Computed properties of ZrMo3Fe3Si6 (Cmm2)

ZrMo3Fe3Si6 was modelled from ZrMo3Fe3Ge6 (Cmm2; itself made from ZrMn6Ge6 by substitution) by replacing Ge by Si.

PBE: plane-wave DFT, gave the structure
PET-OMat-S: machine-learned potential, relaxed for itself

Computing times, on virtual CPUs of a shared Intel Xeon (Granite Rapids) server
Method | k-points | One run
PBE | 7×7×4 | 1.8 min on 6 CPUs
PET-OMat-S | n/a | under 1 s on 1 CPU
One run is the wall time to compute the 13-atom cell from scratch, at fixed geometry with those k-points, plus any analysis of its bands, orbitals and charges, which differs between methods.

The density of states is a broadened average over interpolated bands, and can be 20% or more from the value at the Fermi level itself. Bulk ZrMo3Fe3Si6 was computed with parallel spins. At its relaxed geometry under PBE, the lower of two antiparallel starts ends about 20 meV per magnetic atom lower, so the moment, gap and stability given are not the ground state's.

The crystal is orthorhombic (Cmm2). Its primitive cell in POSCAR format:
ZrMo3Fe3Si6
1.0
-4.5188 -2.5537 0
4.5188 -2.5537 0
0 0 8.1282
Fe Si Zr Mo
3 6 1 3
Direct
0 0.5 0.7512
0.5 0 0.7512
0.5 0.5 0.2443
0 0 0.8468
0 0 0.1494
0.3353 0.6647 0.5066
0.6647 0.3353 0.5066
0.3319 0.6681 0.9943
0.6681 0.3319 0.9943
0 0 0.5007
0.5 0.5 0.7501
0 0.5 0.2523
0.5 0 0.2523

Property | Method and value
Formation energy (eV/atom) | PBE gives −0.342, PET-OMat-S gives −0.325
Spin moment per atom (μB) | PBE gives 0.49
Volume per atom (Å³) | PBE gives 14.43, PET-OMat-S gives 14.35
Bulk modulus (GPa) | PET-OMat-S gives 172
Density of states within 0.4 eV of E_F (states/eV per atom) | PBE gives 0.64

It has no band gap in PBE, and the states at the Fermi level are mainly Fe d and Mo d.

At 0 K, PET-OMat-S finds no imaginary vibration in a supercell of 52 atoms.